Relaxed structures: MgGeN2

In MgGeN2, one Ge atom in 8 was replaced by Ti or Ru. All runs used one cell of 32 atoms, in which the atoms and the lattice relaxed.

Ti substituting for Ge in MgGeN2 (Pna21), 1 in 8, relaxed in HSE06:
32
Lattice="-5.5258 0.0032 -5.1664 5.5273 0.0008 -5.1681 0.0022 -6.6028 -5.1647" pbc="T T T"
N 0.562 -5.648 -13.382
Ge -0.407 -4.138 -12.851
N -3.122 -5.882 -11.022
N 2.441 -5.901 -11.018
N -0.325 -4.008 -10.998
Mg 0.48 -5.793 -10.34
Mg -2.285 -4.113 -10.338
Mg 3.231 -4.112 -10.331
Ge 0.412 -2.466 -10.291
N 0.333 -2.606 -8.43
N -2.426 -0.694 -8.437
N 0.567 -5.658 -8.249
N -2.208 -4.253 -8.239
N 3.331 -4.256 -8.225
Mg 2.302 -2.484 -7.759
Mg -0.474 -0.813 -7.75
Ge -3.169 -5.767 -7.704
Ge 2.355 -5.77 -7.712
Ge -0.413 -4.154 -7.731
Mg -3.228 -2.481 -7.749
N -0.348 -4.032 -5.879
N 2.255 -2.333 -5.656
N -3.324 -2.341 -5.643
N -0.598 -0.928 -5.649
N 4.99 -0.943 -5.644
Mg 0.467 -5.787 -5.154
Ti 0.415 -2.475 -5.142
Ge -2.377 -0.806 -5.132
Ge 3.2 -0.822 -5.13
N 0.327 -2.616 -3.25
N -2.436 -0.692 -3.273
Mg -0.472 -0.813 -2.586

Ti substituting for Ge in MgGeN2 (Pna21), 1 in 8, relaxed in PBEsol:
32
Lattice="-5.5353 0.0032 -5.1788 5.5364 0.0011 -5.18 0.0018 -6.6243 -5.1767" pbc="T T T"
N 0.558 -5.672 -13.415
Ge -0.408 -4.152 -12.879
N -3.13 -5.895 -11.044
N 2.446 -5.915 -11.039
N -0.327 -4.026 -11.017
Mg 0.479 -5.816 -10.365
Mg -2.292 -4.123 -10.362
Mg 3.237 -4.121 -10.355
Ge 0.412 -2.474 -10.316
N -2.428 -0.7 -8.453
N 0.334 -2.611 -8.446
N 0.565 -5.682 -8.274
N -2.217 -4.261 -8.262
N 3.332 -4.264 -8.248
Ge -0.414 -4.169 -7.751
Mg -3.235 -2.489 -7.77
Mg 2.305 -2.492 -7.774
Mg -0.473 -0.818 -7.763
Ge -3.174 -5.786 -7.722
Ge 2.359 -5.788 -7.73
N -0.347 -4.045 -5.892
N -3.326 -2.352 -5.663
N 2.259 -2.34 -5.67
N -0.596 -0.931 -5.661
N 5.004 -0.942 -5.663
Mg 0.465 -5.804 -5.164
Ti 0.417 -2.484 -5.153
Ge -2.383 -0.807 -5.145
Ge 3.207 -0.824 -5.142
N 0.328 -2.624 -3.258
N -2.44 -0.699 -3.277
Mg -0.471 -0.818 -2.595

Ti substituting for Ge in MgGeN2 (Pna21), 1 in 8, relaxed in r2SCAN:
32
Lattice="-5.532 0.0033 -5.1748 5.5331 0.0006 -5.1759 0.0021 -6.6107 -5.1729" pbc="T T T"
N 0.561 -5.657 -13.406
Ge -0.407 -4.142 -12.869
N -3.128 -5.886 -11.038
N 2.442 -5.907 -11.034
N -0.326 -4.015 -11.012
Mg 0.48 -5.801 -10.357
Mg -2.286 -4.117 -10.355
Mg 3.234 -4.118 -10.347
Ge 0.412 -2.469 -10.305
N 0.334 -2.607 -8.439
N -2.429 -0.698 -8.449
N 0.566 -5.668 -8.266
N -2.213 -4.254 -8.255
N 3.333 -4.259 -8.241
Mg -3.233 -2.484 -7.76
Mg 2.305 -2.487 -7.772
Mg -0.476 -0.814 -7.763
Ge -3.172 -5.774 -7.716
Ge 2.357 -5.777 -7.723
Ge -0.415 -4.16 -7.743
N -0.352 -4.043 -5.888
N -3.326 -2.346 -5.654
N 2.264 -2.338 -5.67
N -0.599 -0.923 -5.662
N 4.998 -0.942 -5.654
Mg 0.467 -5.793 -5.161
Ti 0.416 -2.478 -5.151
Ge -2.38 -0.805 -5.14
Ge 3.204 -0.824 -5.137
N -2.437 -0.694 -3.277
N 0.329 -2.616 -3.25
Mg -0.473 -0.814 -2.589

Ti substituting for Ge in MgGeN2 (Pna21), 1 in 8, relaxed in HISS:
32
Lattice="-5.4966 0.0033 -5.1379 5.4983 0.0006 -5.1396 0.0025 -6.5727 -5.1362" pbc="T T T"
N 0.564 -5.614 -13.303
Ge -0.404 -4.119 -12.78
N -3.102 -5.863 -10.965
N 2.431 -5.881 -10.962
N -0.32 -3.982 -10.942
Mg 0.477 -5.764 -10.285
Mg -2.273 -4.096 -10.282
Mg 3.212 -4.095 -10.275
Ge 0.409 -2.455 -10.233
N 0.328 -2.6 -8.387
N -2.416 -0.684 -8.396
N 0.568 -5.624 -8.198
N -2.192 -4.241 -8.188
N 3.317 -4.244 -8.174
Ge -3.152 -5.741 -7.662
Ge 2.343 -5.744 -7.669
Ge -0.41 -4.135 -7.688
Mg -3.208 -2.47 -7.706
Mg 2.293 -2.473 -7.72
Mg -0.471 -0.809 -7.712
N -0.346 -4.012 -5.85
N -3.311 -2.324 -5.605
N 2.245 -2.318 -5.622
N -0.6 -0.925 -5.615
N 4.961 -0.946 -5.605
Mg 0.465 -5.761 -5.126
Ti 0.413 -2.463 -5.115
Ge -2.366 -0.802 -5.103
Ge 3.183 -0.818 -5.101
N -2.426 -0.681 -3.259
N 0.323 -2.608 -3.232
Mg -0.469 -0.808 -2.572

Ru substituting for Ge in MgGeN2 (Pna21), 1 in 8, relaxed in HSE06:
32
Lattice="-5.5287 0.0093 -5.1719 5.5332 -0.0006 -5.1766 0.0082 -6.6101 -5.1687" pbc="T T T"
N 0.573 -5.657 -13.397
Ge -0.404 -4.145 -12.879
N -3.116 -5.891 -11.035
N 2.452 -5.911 -11.028
N -0.324 -4.005 -11.022
Mg 0.493 -5.775 -10.348
Mg -2.277 -4.13 -10.343
Mg 3.248 -4.117 -10.337
Ge 0.412 -2.47 -10.304
N 0.336 -2.607 -8.441
N -2.439 -0.698 -8.448
N 0.568 -5.662 -8.255
N -2.202 -4.262 -8.242
N 3.334 -4.279 -8.24
Mg -3.23 -2.489 -7.753
Mg 2.311 -2.5 -7.787
Mg -0.478 -0.81 -7.79
Ge -3.165 -5.775 -7.708
Ge 2.356 -5.784 -7.72
Ge -0.405 -4.15 -7.727
N -0.338 -4.039 -5.864
N 2.293 -2.355 -5.69
N -0.617 -0.887 -5.691
N -3.327 -2.349 -5.639
N 4.999 -0.944 -5.642
Ru 0.434 -2.398 -5.165
Mg 0.481 -5.786 -5.147
Ge -2.398 -0.808 -5.131
Ge 3.209 -0.822 -5.13
N -2.437 -0.694 -3.275
N 0.332 -2.614 -3.223
Mg -0.473 -0.813 -2.579

Ru substituting for Ge in MgGeN2 (Pna21), 1 in 8, relaxed in PBEsol:
32
Lattice="-5.5389 0.0101 -5.1845 5.5448 0.0002 -5.1908 0.0088 -6.6299 -5.1811" pbc="T T T"
N 0.572 -5.684 -13.431
Ge -0.407 -4.163 -12.912
N -3.124 -5.902 -11.059
N 2.465 -5.921 -11.051
N -0.327 -4.022 -11.046
Mg 0.5 -5.793 -10.373
Mg -2.285 -4.141 -10.368
Mg 3.264 -4.121 -10.364
Ge 0.413 -2.477 -10.335
N 0.338 -2.61 -8.465
N -2.441 -0.705 -8.463
N 0.565 -5.685 -8.279
N -2.209 -4.269 -8.265
N 3.335 -4.29 -8.266
Mg -3.236 -2.498 -7.775
Mg 2.312 -2.512 -7.807
Mg -0.475 -0.817 -7.809
Ge -3.168 -5.793 -7.725
Ge 2.359 -5.803 -7.741
Ge -0.402 -4.159 -7.743
N -0.325 -4.036 -5.869
N -3.331 -2.362 -5.661
N 2.294 -2.365 -5.71
N -0.617 -0.889 -5.707
N 5.017 -0.941 -5.667
Mg 0.48 -5.797 -5.158
Ru 0.441 -2.381 -5.167
Ge -2.41 -0.81 -5.145
Ge 3.22 -0.824 -5.142
N -2.442 -0.704 -3.278
N 0.333 -2.624 -3.234
Mg -0.472 -0.817 -2.59

Ru substituting for Ge in MgGeN2 (Pna21), 1 in 8, relaxed in r2SCAN:
32
Lattice="-5.5366 0.0099 -5.1801 5.5422 -0.0001 -5.1862 0.0089 -6.6161 -5.1769" pbc="T T T"
N 0.574 -5.666 -13.421
Ge -0.405 -4.151 -12.898
N -3.123 -5.892 -11.052
N 2.458 -5.913 -11.045
N -0.324 -4.011 -11.036
Mg 0.498 -5.781 -10.366
Mg -2.278 -4.135 -10.36
Mg 3.257 -4.119 -10.354
Ge 0.414 -2.471 -10.321
N 0.338 -2.607 -8.453
N -2.442 -0.701 -8.46
N 0.568 -5.671 -8.273
N -2.208 -4.263 -8.26
N 3.338 -4.281 -8.257
Mg -3.235 -2.491 -7.765
Mg 2.314 -2.504 -7.802
Mg -0.479 -0.811 -7.803
Ge -3.169 -5.781 -7.72
Ge 2.359 -5.79 -7.734
Ge -0.405 -4.153 -7.739
N -0.34 -4.045 -5.872
N -3.331 -2.354 -5.651
N 2.309 -2.361 -5.706
N -0.622 -0.877 -5.707
N 5.013 -0.94 -5.656
Mg 0.483 -5.788 -5.154
Ru 0.442 -2.39 -5.168
Ge -2.405 -0.807 -5.14
Ge 3.218 -0.821 -5.138
N -2.44 -0.698 -3.278
N 0.333 -2.614 -3.218
Mg -0.475 -0.813 -2.584

Ru substituting for Ge in MgGeN2 (Pna21), 1 in 8, relaxed in HISS:
32
Lattice="-5.5005 0.0085 -5.1424 5.5044 -0.0008 -5.1465 0.0075 -6.5827 -5.1395" pbc="T T T"
N 0.573 -5.625 -13.315
Ge -0.401 -4.126 -12.805
N -3.099 -5.874 -10.976
N 2.44 -5.895 -10.97
N -0.317 -3.981 -10.962
Mg 0.487 -5.75 -10.292
Mg -2.265 -4.114 -10.287
Mg 3.224 -4.106 -10.278
Ge 0.41 -2.459 -10.242
N 0.331 -2.603 -8.392
N -2.431 -0.688 -8.404
N 0.569 -5.632 -8.203
N -2.188 -4.251 -8.19
N 3.321 -4.268 -8.186
Ge -3.15 -5.751 -7.664
Ge 2.343 -5.759 -7.676
Ge -0.405 -4.136 -7.685
Mg -3.213 -2.478 -7.708
Mg 2.304 -2.489 -7.745
Mg -0.476 -0.803 -7.748
N -0.341 -4.027 -5.838
N 2.285 -2.338 -5.651
N -0.619 -0.885 -5.655
N -3.313 -2.332 -5.598
N 4.97 -0.947 -5.6
Mg 0.477 -5.764 -5.119
Ru 0.428 -2.398 -5.146
Ge -2.385 -0.803 -5.102
Ge 3.192 -0.818 -5.1
N -2.427 -0.683 -3.26
N 0.327 -2.606 -3.207
Mg -0.469 -0.81 -2.564
